Computed properties of Ba2CdF6 (Immm)

Ba2CdF6 was built from Ba2PbF6 (Immm) by replacing Pb by Cd.

Structure relaxed by r2SCAN in our DFT code. Also run on that structure: the hybrid HSE06 (our DFT code). Relaxed separately: PBEsol (our DFT code) and the machine-learned potential SevenNet-0.

Computing times, on virtual CPUs of a shared AMD EPYC server
Method | k-points | One run
r2SCAN (our DFT code) | 6×6×6 | 64 s on 1 CPU
PBEsol (our DFT code) | 6×6×6 | 35 s on 1 CPU
r2SCAN+rVV10 (our DFT code) | 6×6×6 | 31 s on 1 CPU
MS0 (VASP) | 6×6×6 | not given
PBE0 (VASP) | 3×3×3 | not given
HSE06 (our DFT code) | 3×3×3 | 33 s on 1 CPU
HSE06+BSE (VASP) | 5×5×5 | not given
SevenNet-0 | n/a | under 1 s on 1 CPU
One run is the wall time to compute the 9-atom cell from scratch, at fixed geometry with those k-points, plus any analysis of its bands, orbitals and charges, which differs between methods. The time of a method with +BSE in its name includes its semilocal bands and screening, but not the run whose gap it borrows.

A machine-learned potential finds that this structure, once disturbed, distorts and gains at least 6 meV per atom.

data_Ba2CdF6
_symmetry_space_group_name_H-M 'Immm'
_symmetry_Int_Tables_number 71
_cell_length_a 4.219
_cell_length_b 5.966
_cell_length_c 12.402
_cell_angle_alpha 90
_cell_angle_beta 90
_cell_angle_gamma 90
loop_
_atom_site_label
_atom_site_fract_x
_atom_site_fract_y
_atom_site_fract_z
F1 0.5 0.2202 0
F2 0 0.2332 0.1519
Ba1 0 0 0.3374
Cd1 0 0 0

Ba has 8 F at 2.62 to 2.69 Å; Cd has 8 F at 2.34 to 2.48 Å.

Property | r2SCAN | HSE06 | PBEsol | SevenNet-0
Band gap (eV) | 5.44 | 6.83 | 4.71 | n/a
Formation energy (eV/atom) | −3.567 | n/a | −3.281 | −3.255
Volume per atom (Å³) | 17.34 | n/a | 17.03 | 18.28
Mean static permittivity | 11.3 | n/a | 12.9 | n/a
Harmonic-mean electron mass (m_e) | 0.595 | n/a | 0.597 | n/a
Long-wavelength refractive index | 1.55 | n/a | 1.61 | n/a
Highest TO phonon at Γ (cm⁻¹) | 350 | n/a | 343 | 328

In r2SCAN the gap is nearly direct; the valence edge is mainly F p. Excitons were added by the Bethe-Salpeter equation (HSE06+BSE, in VASP), on PBEsol bands moved rigidly to the gap of HSE06. In tests, such excitons' binding energies lay up to 35% above those of published calculations. The ions are held still. In a polar crystal their screening weakens the real binding, at times severalfold if it is well under 1 eV. The equation's k-mesh and limited bands can put its refractive index 5% off, or 10% near the absorption edge. HSE06's gap is often 1 to 3 eV too narrow in a wide-gap crystal, and about 1 eV in a thin film, which puts the excitons too low by as much, and an index up to 15% too high. In HSE06+BSE, the lowest direct exciton's binding energy is 1.44 eV, the lowest bright exciton's energy is 5.71 eV and the mean refractive index at 589 nm is 1.61. The binding energy counts from the smallest direct gap, and that exciton is dark or weak.

At 0 K, r2SCAN finds no imaginary vibration at the zone centre, though PBEsol finds it unstable against strain.